Nd2Co4Ni3C3 (P6/mmm)

The starting structure is that of Dy2Co7B3 (P6/mmm), with Dy replaced by Nd, the Co on one of its sites replaced by Ni, and B replaced by C.

Method
VASP relaxed the atoms and the lattice in PBE, with PBE PAW potentials (C, Co, Ni_pv, Nd_3), a 520 eV cutoff, Gaussian smearing of 0.1 eV and 6×6×2 k-points along the computed cell's own vectors. The spins are collinear and spin–orbit coupling is left out, so no moment has an orbital part. An atom's moment is the part within a sphere round it, so the atoms' moments needn't add up to the cell's. In a test, such moments on V to Ni lay typically 0.2 to 0.4 μB from measured ordered moments. In a test, a search of spin orders like the one below ended with antiparallel spins for three in four known antiferromagnets, and with parallel ones for seven in eight ferromagnets.

Computing times, on virtual CPUs of a shared server
Method | k-points | Work | Runs | Total CPU time
PBE (VASP) | 6×6×2 | 1 cell of 24 atoms, relaxed | 3 | 2.9 h
A total includes any relaxation, mostly from another method's geometry, and further runs for band edges, spin states, other properties or references, whose cells and meshes can differ.

The 4f electrons of Nd are frozen in the core, as in Nd³⁺, so no computed moment includes theirs. By Hund's rules the free ion has 3.27 μB, from spin and orbit together, and a crystal's field can lower that. The PBE formation energy is against the pure elements, each relaxed by the same method, and has no fitted corrections. In a test on known compounds, such values lay typically 0.05 eV per atom from measured enthalpies, and over 0.18 in one case of ten.

Structure
The crystal is hexagonal, P6/mmm (No. 191), with a = 5.119 Å, c = 12.510 Å. These and the sites are of the conventional cell, and the computed one has 24 atoms.

Element | Site | Position | Spin moment in PBE, without the 4f electrons of Nd (μB)
C | 4h | 1/3, 2/3, 0.2647 | 0.00
C | 2d | 1/3, 2/3, 1/2 | 0.00
Co | 6i | 0, 1/2, 0.1662 | 0.26
Co | 2c | 1/3, 2/3, 0 | 1.56
Ni | 6i | 0, 1/2, 0.3827 | −0.03
Nd | 2e | 0, 0, 0.2578 | −0.06
Nd | 1b | 0, 0, 1/2 | −0.02
Nd | 1a | 0, 0, 0 | −0.13

Results
Property | Method and value
Net spin moment of the 24-atom cell, without the 4f electrons of Nd | PBE gives 3.98 μB
Formation energy | PBE gives 0.038 eV/atom
Volume | PBE gives 11.83 Å³ per atom

In PBE the state given has parallel spins, and no gap or one of under 0.1 eV. Its spins started with sizes of 2.5 μB on Co and 1.5 μB on Ni. The crystal was first relaxed from a start with parallel spins, and one other pattern of signs was then tried at that geometry. The first state is the one given. The other had antiparallel spins that cancel, and lay 33 meV per atom of Co above it. An order that wasn't tried may lie lower. The relaxation kept the symmetry of the atoms and their starting spins. Any distortions of under 0.02 Å were then averaged out.

As the formation energy is positive, the crystal is unstable against its elements in this method.